Relaxed structures: W2GeSi3

A uniaxial stress strained W2GeSi3 along [001]. Positive strain is tensile. Indices refer to the conventional cell of the ordered crystal (Cm). On the tetragonal axes of the simpler crystal in which Si and Ge aren't told apart, [001] is of the type <100>. The atoms and the rest of the lattice relaxed, so that the only stress is the imposed one.

W2GeSi3 (Cm), -1% uniaxial strain along [001], relaxed in r2SCAN (VASP):
{"group": "Cm", "cell": {"a": 8.531, "b": 3.249, "c": 6.422, "beta": 112.09}, "sites": [["Ge", "2a", 0.3334, 0, 0.6656], ["Si", "2a", 0.1633, 0.5, 0.3266], ["Si", "2a", 0.1645, 0.5, 0.8376], ["Si", "2a", 0.336, 0, 0.1694], ["W", "2a", 0.0003, 0, 0.4968], ["W", "2a", 0.0023, 0, 0.0041]]}

W2GeSi3 (Cm), -1% uniaxial strain along [001], relaxed in PBEsol (VASP):
{"group": "Cm", "cell": {"a": 8.539, "b": 3.239, "c": 6.4, "beta": 111.99}, "sites": [["Ge", "2a", 0.3332, 0, 0.6656], ["Si", "2a", 0.1638, 0.5, 0.3271], ["Si", "2a", 0.1647, 0.5, 0.8373], ["Si", "2a", 0.3356, 0, 0.169], ["W", "2a", 0.0004, 0, 0.4969], ["W", "2a", 0.0023, 0, 0.004]]}

W2GeSi3 (Cm), +1% uniaxial strain along [001], relaxed in r2SCAN (VASP):
{"group": "Cm", "cell": {"a": 8.535, "b": 3.233, "c": 6.552, "beta": 112.54}, "sites": [["Ge", "2a", 0.3338, 0, 0.6656], ["Si", "2a", 0.1633, 0.5, 0.3264], ["Si", "2a", 0.1644, 0.5, 0.8377], ["Si", "2a", 0.3361, 0, 0.1695], ["W", "2a", 0.0003, 0, 0.4964], ["W", "2a", 0.0022, 0, 0.0043]]}

W2GeSi3 (Cm), +1% uniaxial strain along [001], relaxed in PBEsol (VASP):
{"group": "Cm", "cell": {"a": 8.542, "b": 3.222, "c": 6.529, "beta": 112.44}, "sites": [["Ge", "2a", 0.3335, 0, 0.6657], ["Si", "2a", 0.1638, 0.5, 0.327], ["Si", "2a", 0.1646, 0.5, 0.8375], ["Si", "2a", 0.3357, 0, 0.1691], ["W", "2a", 0.0003, 0, 0.4964], ["W", "2a", 0.0021, 0, 0.0043]]}

W2GeSi3 (Cm), +2% uniaxial strain along [001], relaxed in r2SCAN (VASP):
{"group": "Cm", "cell": {"a": 8.538, "b": 3.226, "c": 6.617, "beta": 112.77}, "sites": [["Ge", "2a", 0.334, 0, 0.6656], ["Si", "2a", 0.1632, 0.5, 0.3263], ["Si", "2a", 0.1643, 0.5, 0.8378], ["Si", "2a", 0.3362, 0, 0.1696], ["W", "2a", 0.0003, 0, 0.4961], ["W", "2a", 0.0021, 0, 0.0045]]}

W2GeSi3 (Cm), +2% uniaxial strain along [001], relaxed in PBEsol (VASP):
{"group": "Cm", "cell": {"a": 8.544, "b": 3.214, "c": 6.594, "beta": 112.66}, "sites": [["Ge", "2a", 0.3337, 0, 0.6657], ["Si", "2a", 0.1637, 0.5, 0.3268], ["Si", "2a", 0.1646, 0.5, 0.8376], ["Si", "2a", 0.3357, 0, 0.1692], ["W", "2a", 0.0003, 0, 0.4962], ["W", "2a", 0.002, 0, 0.0045]]}

W2GeSi3 (Cm), +2% uniaxial strain along [001], other dimensions held, relaxed in r2SCAN (VASP):
{"group": "Cm", "cell": {"a": 8.558, "b": 3.241, "c": 6.617, "beta": 112.72}, "sites": [["Ge", "2a", 0.334, 0, 0.6656], ["Si", "2a", 0.163, 0.5, 0.3262], ["Si", "2a", 0.1642, 0.5, 0.8378], ["Si", "2a", 0.3364, 0, 0.1697], ["W", "2a", 0.0002, 0, 0.4961], ["W", "2a", 0.0021, 0, 0.0045]]}

W2GeSi3 (Cm), +2% uniaxial strain along [001], other dimensions held, relaxed in PBEsol (VASP):
{"group": "Cm", "cell": {"a": 8.565, "b": 3.23, "c": 6.594, "beta": 112.62}, "sites": [["Ge", "2a", 0.3338, 0, 0.6657], ["Si", "2a", 0.1636, 0.5, 0.3268], ["Si", "2a", 0.1645, 0.5, 0.8376], ["Si", "2a", 0.3359, 0, 0.1693], ["W", "2a", 0.0003, 0, 0.4962], ["W", "2a", 0.0021, 0, 0.0045]]}
